Relaxed structures: MoSeTe

Sheets with different numbers of (0001) layers were taken from layered MoSeTe, stacked as in the bulk. Indices refer to the conventional cell of the ordered crystal (R3m). Each sheet stands free in vacuum, and its atoms and in-plane lattice relaxed.

MoSeTe (R3m), relaxed in LDA (SIESTA):
{"group": "R3m", "cell": {"a": 3.388, "c": 19.859}, "sites": [["Mo", "3a", 0, 0, 0.671], ["Se", "3a", 0, 0, 0.4191], ["Te", "3a", 0, 0, 0.2435]]}

A sheet of MoSeTe (R3m), 1 layer, relaxed in LDA (SIESTA):
3
Lattice="3.3775 0 0 -1.6888 2.925 0 0 0 16.4901" pbc="T T F"
Te 1.689 0.975 6.502
Mo 0 1.95 8.37
Se 1.689 0.975 9.995

A sheet of MoSeTe (R3m), 2 layers, relaxed in LDA (SIESTA):
6
Lattice="3.3829 0 0 -1.6915 2.9297 0 0 0 23.0343" pbc="T T F"
Te 1.691 0.977 6.465
Mo 0 1.953 8.33
Se 1.691 0.977 9.954
Te 0 0 13.086
Mo 1.691 0.977 14.954
Se 0 0 16.576

A sheet of MoSeTe (R3m), 4 layers, relaxed in LDA (SIESTA):
12
Lattice="3.3867 0 0 -1.6933 2.9329 0 0 0 36.1229" pbc="T T F"
Te 1.693 0.978 6.391
Mo 0 1.955 8.253
Se 1.693 0.978 9.875
Te 0 0 13.012
Mo 1.693 0.978 14.879
Se 0 0 16.5
Te 0 1.955 19.638
Mo 0 0 21.505
Se 0 1.955 23.125
Te 1.693 0.978 26.244
Mo 0 1.955 28.11
Se 1.693 0.978 29.73
